Relaxed structures: Mg3Ag7Ga2

One point defect at a time was put into Mg3Ag7Ga2: Mg vacancy (12-fold site); Mg vacancy (14-fold site); Ga vacancy. The perfect cell has 24 atoms. Its lattice was held, and the atoms relaxed.

Mg3Ag7Ga2 (I4/mmm), relaxed in r2SCAN (VASP):
{"group": "I4/mmm", "cell": {"a": 4.308, "c": 22.268}, "sites": [["Ag", "2b", 0, 0, 0.5], ["Ag", "4d", 0, 0.5, 0.25], ["Ag", "8g", 0, 0.5, 0.0866], ["Ga", "4e", 0, 0, 0.3317], ["Mg", "2a", 0, 0, 0], ["Mg", "4e", 0, 0, 0.1681]]}

Mg3Ag7Ga2 (I4/mmm), relaxed in PBEsol (VASP):
{"group": "I4/mmm", "cell": {"a": 4.272, "c": 22.137}, "sites": [["Ag", "2b", 0, 0, 0.5], ["Ag", "4d", 0, 0.5, 0.25], ["Ag", "8g", 0, 0.5, 0.0863], ["Ga", "4e", 0, 0, 0.3323], ["Mg", "2a", 0, 0, 0], ["Mg", "4e", 0, 0, 0.168]]}

A neutral Mg vacancy (12-fold site) in Mg3Ag7Ga2 (I4/mmm), 24-atom cell, relaxed in r2SCAN (VASP):
{"group": "Cmmm", "cell": {"a": 6.092, "b": 22.268, "c": 6.092}, "sites": [["Ag", "2b", 0, 0.5, 0], ["Ag", "2d", 0, 0, 0.5], ["Ag", "8m", 0.25, 0.25, 0.2552], ["Ag", "16r", 0.2446, 0.0839, 0.2435], ["Ga", "4i", 0, 0.3313, 0], ["Ga", "4j", 0, 0.166, 0.5], ["Mg", "2c", 0, 0.5, 0.5], ["Mg", "4i", 0, 0.1692, 0], ["Mg", "4j", 0, 0.3359, 0.5]]}

A neutral Mg vacancy (12-fold site) in Mg3Ag7Ga2 (I4/mmm), 24-atom cell, relaxed in PBEsol (VASP):
{"group": "Cmmm", "cell": {"a": 6.041, "b": 22.137, "c": 6.041}, "sites": [["Ag", "2b", 0, 0.5, 0], ["Ag", "2d", 0, 0, 0.5], ["Ag", "8m", 0.25, 0.25, 0.2552], ["Ag", "16r", 0.2441, 0.0834, 0.243], ["Ga", "4i", 0, 0.3325, 0], ["Ga", "4j", 0, 0.165, 0.5], ["Mg", "2c", 0, 0.5, 0.5], ["Mg", "4i", 0, 0.1687, 0], ["Mg", "4j", 0, 0.3362, 0.5]]}

A neutral Mg vacancy (14-fold site) in Mg3Ag7Ga2 (I4/mmm), 24-atom cell, relaxed in r2SCAN (VASP):
23
Lattice="-4.3076 4.3076 0 -4.3076 -4.3076 0 2.1538 2.1538 11.1342" pbc="T T T"
Ag -2.154 -2.154 0.076
Mg -4.308 0 0.127
Ag -2.154 2.154 0.071
Ag -4.309 -2.237 2.04
Ag -6.545 -0.002 2.04
Ag -2.071 0.002 2.04
Ag -4.306 2.237 2.04
Ga -2.154 -2.154 3.722
Mg -4.308 0 3.737
Ga -2.154 2.154 3.731
Ag -2.08 -0.006 5.44
Ag 0.006 2.08 5.44
Ag -4.314 2.228 5.44
Ag -2.228 4.314 5.44
Ga -4.308 0 7.317
Mg -2.154 2.154 7.312
Mg -2.154 -2.154 7.354
Ga 0 0 7.361
Ag -2.155 0.022 9.218
Ag -4.286 2.152 9.218
Ag -0.022 2.155 9.218
Ag -2.152 4.286 9.218
Mg -2.154 -2.154 11.128

A neutral Mg vacancy (14-fold site) in Mg3Ag7Ga2 (I4/mmm), 24-atom cell, relaxed in PBEsol (VASP):
23
Lattice="-4.2715 4.2715 0 -4.2715 -4.2715 0 2.1358 2.1358 11.0687" pbc="T T T"
Mg 0 0 0.002
Ag -2.136 -2.136 0.076
Mg -4.272 0 0.124
Ag -2.136 2.136 0.071
Ag -4.273 -2.216 2.025
Ag -6.487 -0.002 2.025
Ag -2.056 0.002 2.025
Ag -4.27 2.216 2.025
Ga -2.136 -2.136 3.694
Mg -4.272 0 3.716
Ga -2.136 2.136 3.703
Ag -2.058 -0.005 5.403
Ag 0.005 2.058 5.403
Ag -4.276 2.214 5.403
Ag -2.214 4.276 5.403
Mg -2.136 -2.136 7.308
Ga -4.272 0 7.279
Ga 0 0 7.33
Mg -2.136 2.136 7.273
Ag -2.137 0.019 9.168
Ag -4.252 2.134 9.168
Ag -0.019 2.137 9.168
Ag -2.134 4.252 9.168

A neutral Ga vacancy in Mg3Ag7Ga2 (I4/mmm), 24-atom cell, relaxed in r2SCAN (VASP):
23
Lattice="-4.3076 4.3076 0 -4.3076 -4.3076 0 2.1538 2.1538 11.1342" pbc="T T T"
Ag -2.154 2.154 0.049
Ag -4.286 -2.149 1.93
Ag -6.457 0.022 1.93
Ag -2.158 -0.022 1.93
Ag -4.329 2.149 1.93
Mg 0 0 3.75
Ga -2.154 2.154 3.73
Ga -2.154 -2.154 3.77
Mg -4.308 0 3.778
Ag -2.119 0.006 5.585
Ag -0.006 2.119 5.585
Ag -4.302 2.189 5.585
Ag -2.189 4.302 5.585
Mg -2.154 -2.154 7.381
Ga -4.308 0 7.362
Mg -2.154 2.154 7.401
Ag -2.162 -0.008 9.192
Ag -4.316 2.146 9.192
Ag 0.008 2.162 9.192
Ag -2.146 4.316 9.192
Mg -2.154 -2.154 11.128
Ag 0 0 11.057
Mg -2.154 2.154 11.107

A neutral Ga vacancy in Mg3Ag7Ga2 (I4/mmm), 24-atom cell, relaxed in PBEsol (VASP):
23
Lattice="-4.2715 4.2715 0 -4.2715 -4.2715 0 2.1358 2.1358 11.0687" pbc="T T T"
Ag -2.136 2.136 0.034
Ag -4.257 -2.134 1.913
Ag -6.406 0.014 1.913
Ag -2.138 -0.014 1.913
Ag -4.286 2.134 1.913
Ga -2.136 -2.136 3.726
Mg -4.272 0 3.746
Mg 0 0 3.73
Ga -2.136 2.136 3.704
Ag -2.109 0.001 5.548
Ag -0.001 2.109 5.548
Ag -4.27 2.163 5.548
Ag -2.163 4.27 5.548
Mg -2.136 -2.136 7.345
Ga -4.272 0 7.347
Mg -2.136 2.136 7.354
Ag -2.136 -0.005 9.146
Ag -4.276 2.136 9.146
Ag 0.005 2.136 9.146
Ag -2.136 4.276 9.146
Ag 0 0 11.01
Mg -2.136 2.136 11.049
Mg -2.136 -2.136 11.059
